AgAuSn8 (P2/c)

This crystal was derived from AuSn4 (Ccce) by making a 2 + 2 superlattice of Au and Pd (001) planes, then replacing Pd by Ag.

Structure relaxed by r2SCAN in the program VASP. Relaxed separately: PBEsol (VASP) and the machine-learned potential PET-OMAD-S.

Computing times, on virtual CPUs of a shared Intel Xeon server
Method | k-points | One run
r2SCAN (VASP) | 6×6×3 | 8.5 min on 16 CPUs
PBEsol (VASP) | 6×6×3 | 3.3 min on 16 CPUs
MS2 (VASP) | 6×6×3 | 17 min on 16 CPUs
rMS-RPBEl (VASP) | 6×6×3 | 5.9 min on 16 CPUs
PET-OMAD-S | n/a | under 1 s on 1 CPU
One run is the wall time to compute the 20-atom cell from scratch, at fixed geometry with those k-points, plus any analysis of its bands, orbitals and charges, which differs between methods.

The density of states is a broadened average over interpolated bands, and can be 20% or more from the value at the Fermi level itself.

Monoclinic, P2/c (No. 13), with a = 6.872 Å, b = 12.999 Å, c = 6.516 Å, β = 118.1°
Sn 4g (0.266, 0.4592, 0.052), 4g (0.264, 0.0413, 0.550), 4g (0.265, 0.7095, 0.217), 4g (0.265, 0.2086, 0.211)
Ag 2e (0, 0.3739, 1/4)
Au 2e (0, 0.1236, 3/4)

At 0 K, PET-OMAD-S finds almost no stiffness against one strain. In r2SCAN it is unstable against its elements.

Property | r2SCAN | PBEsol | PET-OMAD-S
Formation energy (eV/atom) | 0.086 | −0.074 | −0.059
Volume per atom (Å³) | 25.66 | 24.94 | 24.81
Density of states within 0.4 eV of E_F (states/eV per atom) | 0.41 | 0.43 | n/a

It has no band gap in r2SCAN, and the states at the Fermi level are mainly Sn p.